Computed properties of In4PAs2Sb (Pm)

The starting structure is that of In4PAs3 (Pmm2), with 1/3 of the As replaced by Sb in one ordered arrangement.

VASP relaxed the cell in PBE, with PBE PAW potentials (P, As, In_d, Sb), a 450 eV cutoff, Gaussian smearing of 0.02 eV. A copy was also relaxed with the machine-learned potential PET-MAD-S 1.6 and PBE+D3 (GPAW).

Computing times, on virtual CPUs of a shared server
Method | k-points | One run
PBE (VASP) | 5×6×3 | not given
PBE+D3 (GPAW) | 5×6×3 | 2.5 min on 2 CPUs
r2SCAN (VASP) | 5×6×3 | not given
HSE06 (VASP) | 3×4×2 | not given
PET-MAD-S 1.6 | n/a | under 1 s on 1 CPU
One run is the wall time to compute the 8-atom cell from scratch, at fixed geometry with those k-points, plus any analysis of its bands, orbitals and charges, which differs between methods.

The formation energy's elemental references include orthorhombic P. A review of the runs doubts the band gap from HSE06 (VASP), as the step to a band edge, which was taken from another method's bands, may not hold here.

The crystal is monoclinic (Pm). Its primitive cell in POSCAR format:
In4PAs2Sb
1.0
6.2326 0 -0.0017
0 4.4123 0
-0.0025 0 8.8462
P As In Sb
1 2 4 1
Direct
0.2502 0 0.4921
0.2488 0 0.0066
0.7498 0.5 0.2543
0.0298 0 0.7426
0.4955 0.5 0.0125
0.9966 0 0.2561
0.4801 0.5 0.4886
0.7492 0.5 0.7471

Property | PBE | PET-MAD-S 1.6 | PBE+D3
Formation energy (eV/atom) | −0.187 | −0.320 | −0.205
Volume per atom (Å³) | 30.41 | 29.19 | 29.44
Bulk modulus (GPa) | 47 | 54 | n/a
Highest TO phonon at Γ (cm⁻¹) | 281 | 297 | n/a

It has no band gap in PBE. The tight-binding model GFN1-xTB has no result, as it relaxes the parent to another structure.

At 0 K, PBE finds no imaginary vibration at the zone centre.